Relaxed structures: SrZrO3

In SrZrO3, one O atom in 24 (site 1 of 2) was replaced by C or Ge. All runs used one cell of 40 atoms, in which the atoms and the lattice relaxed.

SrZrO3 (Pnma), relaxed in r2SCAN+rVV10:
{"group": "Pnma", "cell": {"a": 5.823, "b": 8.187, "c": 5.779}, "sites": [["O", "4c", 0.0187, 0.75, 0.0753], ["O", "8d", 0.214, 0.5397, 0.7138], ["Sr", "4c", 0.0309, 0.25, 0.4933], ["Zr", "4a", 0, 0, 0]]}

C substituting for O (site 1 of 2) in SrZrO3 (Pnma), 1 in 24, spin-polarized, relaxed in HSE06:
40
Lattice="-5.8174 0 -5.7727 5.8188 0 -5.7742 0.0007 -8.3213 -5.7735" pbc="T T T"
O -1.264 -7.95 -15.698
Sr 0.129 -6.241 -14.472
O -0.107 -6.241 -11.948
Sr -2.75 -6.241 -11.453
Zr 0.001 -4.154 -11.536
Sr 3.089 -6.241 -11.425
O 0.112 -2.079 -11.123
O -4.165 -8.051 -10.296
O 1.64 -7.965 -10.293
O 1.64 -4.517 -10.293
O -4.165 -4.431 -10.296
O -1.26 -8.064 -9.909
O 4.553 -4.532 -9.925
O -1.26 -4.418 -9.909
O 3.036 -2.174 -9.129
O -2.782 -1.986 -9.128
Zr 2.903 -8.287 -8.652
Sr 0.123 -6.241 -8.712
Zr 2.903 -4.195 -8.652
Zr -2.922 -4.012 -8.662
Zr 2.896 -0.148 -8.663
Sr -0.173 -2.085 -8.615
C -2.923 -6.241 -8.284
O 2.811 -6.241 -8.221
O -4.551 -3.772 -7.404
O 1.259 -3.843 -7.413
O 1.267 -0.388 -7.405
O 4.178 -3.856 -7.031
O -1.632 -3.742 -7.034
O 4.187 -0.419 -7.035
O -1.64 -0.305 -7.03
O -0.099 -6.241 -6.194
Zr -0.01 -4.153 -5.778
Sr -3.083 -2.053 -5.821
Sr 2.735 -2.108 -5.822
Zr 0.001 -0.007 -5.763
Zr 5.808 -0.008 -5.779
O 0.111 -2.082 -5.35
Sr -0.174 -2.076 -2.841
O 1.259 -0.317 -1.64

C substituting for O (site 1 of 2) in SrZrO3 (Pnma), 1 in 24, spin-polarized, relaxed in PBEsol:
40
Lattice="-5.8062 0 -5.7517 5.8085 0 -5.754 0.0012 -8.2835 -5.7528" pbc="T T T"
O -1.249 -7.892 -15.628
Sr 0.158 -6.213 -14.424
O -0.119 -6.213 -11.926
Zr 0 -4.137 -11.492
Sr -2.725 -6.213 -11.401
Sr 3.099 -6.213 -11.396
O 0.125 -2.069 -11.062
O -4.147 -7.991 -10.269
O 1.649 -7.91 -10.267
O 1.649 -4.515 -10.267
O -4.147 -4.434 -10.269
O -1.245 -8.007 -9.859
O 4.558 -4.533 -9.877
O -1.245 -4.418 -9.859
O 3.055 -2.166 -9.127
O -2.752 -1.976 -9.125
Sr 0.136 -6.213 -8.684
Zr 2.898 -8.248 -8.621
Zr 2.898 -4.177 -8.621
Zr -2.92 -3.997 -8.63
Sr -0.195 -2.072 -8.579
Zr 2.888 -0.145 -8.631
C -2.905 -6.213 -8.255
O 2.788 -6.213 -8.159
O 1.245 -3.801 -7.398
O -4.555 -3.747 -7.388
O 1.252 -0.395 -7.389
O 4.159 -3.815 -6.993
O -1.643 -3.712 -6.994
O 4.165 -0.429 -6.995
O -1.649 -0.326 -6.992
O -0.108 -6.213 -6.194
Zr -0.012 -4.136 -5.757
Sr 2.709 -2.099 -5.806
Sr -3.098 -2.043 -5.805
Zr 5.796 -0.006 -5.758
Zr -0.001 -0.005 -5.739
O 0.123 -2.072 -5.309
Sr -0.196 -2.07 -2.826
O 1.244 -0.341 -1.645

C substituting for O (site 1 of 2) in SrZrO3 (Pnma), 1 in 24, spin-polarized, relaxed in r2SCAN:
40
Lattice="-5.832 0 -5.7881 5.8333 0 -5.7894 0.0006 -8.3368 -5.7888" pbc="T T T"
O -1.262 -7.96 -15.734
Sr 0.135 -6.253 -14.509
O -0.11 -6.253 -11.985
Zr 0 -4.162 -11.566
Sr -2.753 -6.253 -11.487
Sr 3.102 -6.253 -11.457
O 0.113 -2.083 -11.147
O -4.17 -8.06 -10.329
O 1.65 -7.977 -10.326
O 1.65 -4.528 -10.326
O -4.17 -4.446 -10.329
O -1.257 -8.072 -9.929
O 4.57 -4.545 -9.946
O -1.257 -4.433 -9.929
O 3.05 -2.178 -9.16
O -2.783 -1.99 -9.159
Zr 2.91 -8.304 -8.675
Sr 0.131 -6.253 -8.736
Zr 2.91 -4.201 -8.675
Zr -2.931 -4.024 -8.685
Zr 2.902 -0.144 -8.686
Sr -0.181 -2.088 -8.638
C -2.927 -6.253 -8.303
O 2.814 -6.253 -8.237
O -4.569 -3.778 -7.43
O 1.256 -3.844 -7.439
O 1.263 -0.39 -7.43
O 4.182 -3.858 -7.043
O -1.642 -3.747 -7.046
O 4.191 -0.422 -7.047
O -1.651 -0.311 -7.042
O -0.099 -6.253 -6.216
Zr -0.011 -4.161 -5.794
Sr -3.097 -2.057 -5.837
Sr 2.736 -2.111 -5.837
Zr -0.001 -0.006 -5.777
Zr 5.822 -0.007 -5.794
O 0.113 -2.085 -5.359
Sr -0.182 -2.081 -2.849
O 1.256 -0.324 -1.65

C substituting for O (site 1 of 2) in SrZrO3 (Pnma), 1 in 24, spin-polarized, relaxed in HISS:
40
Lattice="-5.8013 0 -5.7581 5.8022 0 -5.7591 0.0005 -8.2995 -5.7586" pbc="T T T"
O -1.262 -7.931 -15.657
Sr 0.13 -6.225 -14.437
O -0.106 -6.225 -11.917
Zr 0.002 -4.142 -11.509
Sr -2.74 -6.225 -11.427
Sr 3.082 -6.225 -11.39
O 0.112 -2.073 -11.095
O -4.154 -8.028 -10.271
O 1.635 -7.946 -10.266
O 1.635 -4.503 -10.266
O -4.154 -4.421 -10.271
O -1.257 -8.043 -9.883
O 4.539 -4.518 -9.899
O -1.257 -4.406 -9.883
O 3.024 -2.167 -9.102
O -2.777 -1.983 -9.101
Sr 0.126 -6.225 -8.692
Zr 2.895 -8.266 -8.63
Zr 2.895 -4.183 -8.63
Zr -2.912 -4.002 -8.641
Sr -0.172 -2.08 -8.593
Zr 2.89 -0.148 -8.642
C -2.92 -6.225 -8.253
O 2.8 -6.225 -8.203
O -4.54 -3.76 -7.386
O 1.255 -3.835 -7.395
O 1.262 -0.39 -7.386
O 4.164 -3.847 -7.011
O -1.627 -3.731 -7.016
O 4.175 -0.419 -7.016
O -1.637 -0.303 -7.011
O -0.103 -6.225 -6.177
Zr -0.009 -4.141 -5.764
Sr 2.726 -2.103 -5.808
Sr -3.076 -2.047 -5.808
Zr 0.002 -0.008 -5.75
Zr 5.792 -0.008 -5.765
O 0.111 -2.076 -5.337
Sr -0.173 -2.07 -2.834
O 1.255 -0.315 -1.636

Ge substituting for O (site 1 of 2) in SrZrO3 (Pnma), 1 in 24, spin-polarized, relaxed in HSE06:
40
Lattice="-5.8003 0 -5.7836 5.8121 0 -5.7955 0.0059 -8.5922 -5.7896" pbc="T T T"
O -1.253 -8.187 -15.779
Sr -0.167 -6.444 -14.365
O -0.177 -6.444 -11.852
Sr -2.848 -6.444 -11.509
Zr 0.008 -4.25 -11.538
Sr 3.126 -6.444 -11.22
O 0.109 -2.146 -11.177
O -4.111 -8.538 -10.373
O -4.111 -4.351 -10.373
O 1.623 -8.182 -10.302
O 1.623 -4.706 -10.302
O 4.548 -4.702 -9.995
O -1.229 -8.537 -9.926
O -1.229 -4.352 -9.926
O 3.048 -2.362 -9.201
O -2.758 -1.934 -9.195
Sr 0.168 -6.444 -8.801
Zr 2.892 -8.551 -8.683
Zr 2.892 -4.337 -8.683
Zr -2.936 -3.908 -8.681
Sr -0.151 -2.178 -8.654
Zr 2.87 -0.388 -8.687
Ge -2.925 -6.444 -8.291
O 2.893 -6.444 -8.331
O 1.28 -4.022 -7.45
O -4.5 -3.714 -7.382
O 1.307 -0.583 -7.388
O 4.214 -4.068 -7.102
O -1.577 -3.693 -7.089
O 4.229 -0.603 -7.095
O -1.593 -0.228 -7.096
O -0.001 -6.444 -6.18
Sr 2.749 -2.249 -5.856
Sr -3.057 -2.047 -5.85
Zr -0.011 -4.261 -5.801
Zr 5.795 -0.036 -5.807
Zr 0.002 -0.046 -5.748
O 0.103 -2.15 -5.387
Sr -0.157 -2.118 -2.864
O 1.274 -0.274 -1.66

Ge substituting for O (site 1 of 2) in SrZrO3 (Pnma), 1 in 24, spin-polarized, relaxed in PBEsol:
40
Lattice="-5.7848 0 -5.7622 5.8056 0 -5.7832 0.0104 -8.5375 -5.7727" pbc="T T T"
O -1.223 -8.116 -15.718
Sr -0.126 -6.403 -14.321
O -0.186 -6.403 -11.828
Sr -2.82 -6.403 -11.464
Zr 0.012 -4.228 -11.493
Sr 3.143 -6.403 -11.204
O 0.133 -2.13 -11.125
O -4.081 -8.452 -10.354
O -4.081 -4.354 -10.354
O 1.64 -8.105 -10.283
O 1.64 -4.701 -10.283
O 4.562 -4.69 -9.956
O -1.203 -8.463 -9.871
O -1.203 -4.343 -9.871
O 3.08 -2.345 -9.216
O -2.716 -1.923 -9.206
Sr 0.189 -6.403 -8.78
Zr 2.893 -8.496 -8.659
Zr 2.893 -4.311 -8.659
Zr 2.855 -0.387 -8.659
Zr -2.941 -3.882 -8.649
Sr -0.172 -2.162 -8.624
Ge -2.874 -6.403 -8.274
O 2.9 -6.403 -8.279
O 1.269 -3.972 -7.444
O -4.503 -3.689 -7.363
O 1.292 -0.58 -7.374
O 4.197 -4.014 -7.07
O -1.586 -3.652 -7.053
O 4.209 -0.617 -7.063
O -1.598 -0.254 -7.059
O -0.011 -6.403 -6.189
Zr -0.014 -4.239 -5.787
Sr 2.724 -2.242 -5.848
Sr -3.071 -2.027 -5.838
Zr 5.781 -0.029 -5.798
Zr 0.001 -0.041 -5.721
O 0.123 -2.139 -5.352
Sr -0.182 -2.107 -2.852
O 1.258 -0.297 -1.672

Ge substituting for O (site 1 of 2) in SrZrO3 (Pnma), 1 in 24, spin-polarized, relaxed in r2SCAN:
40
Lattice="-5.8139 0 -5.7979 5.8278 0 -5.8119 0.0069 -8.6008 -5.8049" pbc="T T T"
O -1.242 -8.195 -15.81
Sr -0.149 -6.451 -14.403
O -0.179 -6.451 -11.884
Zr 0.009 -4.257 -11.566
Sr -2.851 -6.451 -11.54
Sr 3.146 -6.451 -11.256
O 0.114 -2.147 -11.202
O -4.111 -8.533 -10.408
O -4.111 -4.368 -10.408
O 1.639 -8.189 -10.339
O 1.639 -4.712 -10.339
O 4.572 -4.706 -10.012
O -1.219 -8.537 -9.939
O -1.219 -4.364 -9.939
O 3.066 -2.362 -9.235
O -2.755 -1.939 -9.228
Sr 0.174 -6.451 -8.826
Zr 2.899 -8.561 -8.705
Zr 2.899 -4.34 -8.705
Zr -2.948 -3.919 -8.703
Sr -0.161 -2.177 -8.677
Zr 2.873 -0.382 -8.71
Ge -2.92 -6.451 -8.312
O 2.902 -6.451 -8.348
O 1.275 -4.019 -7.479
O -4.521 -3.72 -7.407
O 1.3 -0.581 -7.414
O 4.215 -4.063 -7.111
O -1.589 -3.695 -7.099
O 4.231 -0.605 -7.106
O -1.606 -0.237 -7.104
O -0.005 -6.451 -6.202
Sr 2.749 -2.247 -5.873
Sr -3.072 -2.053 -5.866
Zr -0.013 -4.266 -5.817
Zr 0.002 -0.043 -5.761
Zr 5.807 -0.035 -5.824
O 0.108 -2.153 -5.397
Sr -0.168 -2.123 -2.872
O 1.268 -0.282 -1.675

Ge substituting for O (site 1 of 2) in SrZrO3 (Pnma), 1 in 24, spin-polarized, relaxed in r2SCAN+rVV10:
40
Lattice="-5.7974 0 -5.7835 5.81 0 -5.7962 0.0063 -8.5721 -5.7898" pbc="T T T"
O -1.233 -8.168 -15.76
Sr -0.135 -6.429 -14.37
O -0.179 -6.429 -11.857
Sr -2.839 -6.429 -11.507
Zr 0.008 -4.246 -11.537
Sr 3.141 -6.429 -11.226
O 0.114 -2.14 -11.169
O -4.094 -8.495 -10.388
O -4.094 -4.363 -10.388
O 1.64 -8.16 -10.318
O 1.64 -4.698 -10.318
O 4.564 -4.69 -9.977
O -1.212 -8.497 -9.904
O -1.212 -4.361 -9.904
O 3.06 -2.353 -9.218
O -2.744 -1.933 -9.212
Sr 0.173 -6.429 -8.803
Zr 2.89 -8.532 -8.681
Zr 2.89 -4.326 -8.681
Zr -2.941 -3.907 -8.684
Sr -0.165 -2.168 -8.657
Zr 2.863 -0.379 -8.69
Ge -2.905 -6.429 -8.282
O 2.894 -6.429 -8.321
O 1.262 -4 -7.467
O -4.517 -3.71 -7.394
O 1.286 -0.576 -7.401
O 4.193 -4.044 -7.082
O -1.592 -3.681 -7.075
O 4.211 -0.605 -7.081
O -1.611 -0.242 -7.076
O -0.01 -6.429 -6.188
Sr 2.736 -2.238 -5.859
Sr -3.068 -2.048 -5.853
Zr -0.016 -4.252 -5.804
Zr 5.787 -0.034 -5.811
Zr 0.002 -0.04 -5.747
O 0.108 -2.146 -5.379
Sr -0.172 -2.118 -2.867
O 1.255 -0.286 -1.677

Ge substituting for O (site 1 of 2) in SrZrO3 (Pnma), 1 in 24, spin-polarized, relaxed in HISS:
40
Lattice="-5.7835 0 -5.7712 5.7908 0 -5.7786 0.0036 -8.5699 -5.7749" pbc="T T T"
O -1.256 -8.172 -15.737
Sr -0.174 -6.427 -14.334
O -0.176 -6.427 -11.825
Sr -2.838 -6.427 -11.478
Zr 0.01 -4.238 -11.517
Sr 3.115 -6.427 -11.183
O 0.103 -2.142 -11.147
O -4.102 -8.51 -10.348
O 1.612 -8.162 -10.272
O 1.612 -4.693 -10.272
O -4.102 -4.345 -10.348
O 4.527 -4.683 -9.966
O -1.232 -8.505 -9.901
O -1.232 -4.35 -9.901
O 3.026 -2.354 -9.171
O -2.761 -1.931 -9.168
Sr 0.159 -6.427 -8.784
Zr 2.88 -8.53 -8.66
Zr 2.88 -4.325 -8.66
Zr -2.921 -3.903 -8.667
Zr 2.867 -0.382 -8.671
Sr -0.148 -2.171 -8.633
Ge -2.935 -6.427 -8.252
O 2.887 -6.427 -8.311
O 1.272 -4.009 -7.429
O -4.489 -3.703 -7.364
O 1.298 -0.582 -7.368
O 4.196 -4.056 -7.08
O -1.574 -3.683 -7.074
O 4.213 -0.601 -7.078
O -1.592 -0.229 -7.076
O -0.013 -6.427 -6.161
Zr -0.012 -4.247 -5.788
Sr 2.74 -2.241 -5.844
Sr -3.048 -2.044 -5.84
Zr 5.775 -0.037 -5.792
Zr 0.006 -0.047 -5.742
O 0.1 -2.143 -5.372
Sr -0.152 -2.114 -2.858
O 1.269 -0.276 -1.654
